Relaxed structures: W2SeTe3

In W2SeTe3, one W atom in 12 (site 1 of 3) was replaced by V, Fe or Bi. All runs used one cell of 36 atoms, in which the atoms and the lattice relaxed.

V substituting for W (site 1 of 3) in W2SeTe3 (P-6m2), 1 in 12, spin-polarized, relaxed in r2SCAN+rVV10:
{"group": "P-62m", "cell": {"a": 6.029, "c": 27.747}, "sites": [["Se", "6i", 0, 0.3303, 0.0567], ["Te", "2e", 0, 0, 0.1763], ["Te", "2e", 0, 0, 0.3076], ["Te", "4h", "1/3", "2/3", 0.1761], ["Te", "4h", "1/3", "2/3", 0.3077], ["Te", "6i", 0, 0.3333, 0.4343], ["V", "1a", 0, 0, 0], ["W", "1b", 0, 0, 0.5], ["W", "2c", "1/3", "2/3", 0], ["W", "2d", "1/3", "2/3", 0.5], ["W", "6i", 0, 0.3338, 0.242]]}

V substituting for W (site 1 of 3) in W2SeTe3 (P-6m2), 1 in 12, spin-polarized, relaxed in rVV10:
{"group": "P-62m", "cell": {"a": 6.128, "c": 27.854}, "sites": [["Se", "6i", 0, 0.3293, 0.0573], ["Te", "2e", 0, 0, 0.1754], ["Te", "2e", 0, 0, 0.3083], ["Te", "4h", "1/3", "2/3", 0.1751], ["Te", "4h", "1/3", "2/3", 0.3085], ["Te", "6i", 0, 0.3333, 0.4334], ["V", "1a", 0, 0, 0], ["W", "1b", 0, 0, 0.5], ["W", "2c", "1/3", "2/3", 0], ["W", "2d", "1/3", "2/3", 0.5], ["W", "6i", 0, 0.334, 0.2419]]}

Fe substituting for W (site 1 of 3) in W2SeTe3 (P-6m2), 1 in 12, spin-polarized, relaxed in r2SCAN+rVV10:
{"group": "P-62m", "cell": {"a": 6.067, "c": 27.796}, "sites": [["Fe", "1a", 0, 0, 0], ["Se", "6i", 0, 0.343, 0.0576], ["Te", "2e", 0, 0, 0.1775], ["Te", "2e", 0, 0, 0.3079], ["Te", "4h", "1/3", "2/3", 0.1774], ["Te", "4h", "1/3", "2/3", 0.3082], ["Te", "6i", 0, 0.3333, 0.4347], ["W", "1b", 0, 0, 0.5], ["W", "2c", "1/3", "2/3", 0], ["W", "2d", "1/3", "2/3", 0.5], ["W", "6i", 0, 0.3341, 0.2428]]}

Fe substituting for W (site 1 of 3) in W2SeTe3 (P-6m2), 1 in 12, spin-polarized, relaxed in rVV10:
{"group": "P-62m", "cell": {"a": 6.146, "c": 27.7}, "sites": [["Fe", "1a", 0, 0, 0], ["Se", "6i", 0, 0.3254, 0.0566], ["Te", "2e", 0, 0, 0.1745], ["Te", "2e", 0, 0, 0.3073], ["Te", "4h", "1/3", "2/3", 0.1738], ["Te", "4h", "1/3", "2/3", 0.3077], ["Te", "6i", 0, 0.3333, 0.4332], ["W", "1b", 0, 0, 0.5], ["W", "2c", "1/3", "2/3", 0], ["W", "2d", "1/3", "2/3", 0.5], ["W", "6i", 0, 0.335, 0.2408]]}

Bi substituting for W (site 1 of 3) in W2SeTe3 (P-6m2), 1 in 12, spin-polarized, relaxed in r2SCAN+rVV10:
{"group": "P-62m", "cell": {"a": 6.165, "c": 27.615}, "sites": [["Bi", "1a", 0, 0, 0], ["Se", "6i", 0, 0.3809, 0.0599], ["Te", "2e", 0, 0, 0.1781], ["Te", "2e", 0, 0, 0.3086], ["Te", "4h", "1/3", "2/3", 0.1789], ["Te", "4h", "1/3", "2/3", 0.3083], ["Te", "6i", 0, 0.3334, 0.4351], ["W", "1b", 0, 0, 0.5], ["W", "2c", "1/3", "2/3", 0], ["W", "2d", "1/3", "2/3", 0.5], ["W", "6i", 0, 0.3319, 0.2435]]}

Bi substituting for W (site 1 of 3) in W2SeTe3 (P-6m2), 1 in 12, spin-polarized, relaxed in rVV10:
{"group": "P-62m", "cell": {"a": 6.27, "c": 27.644}, "sites": [["Bi", "1a", 0, 0, 0], ["Se", "6i", 0, 0.3822, 0.061], ["Te", "2e", 0, 0, 0.177], ["Te", "2e", 0, 0, 0.3099], ["Te", "4h", "1/3", "2/3", 0.1782], ["Te", "4h", "1/3", "2/3", 0.3094], ["Te", "6i", 0, 0.3334, 0.4341], ["W", "1b", 0, 0, 0.5], ["W", "2c", "1/3", "2/3", 0], ["W", "2d", "1/3", "2/3", 0.5], ["W", "6i", 0, 0.3314, 0.2437]]}
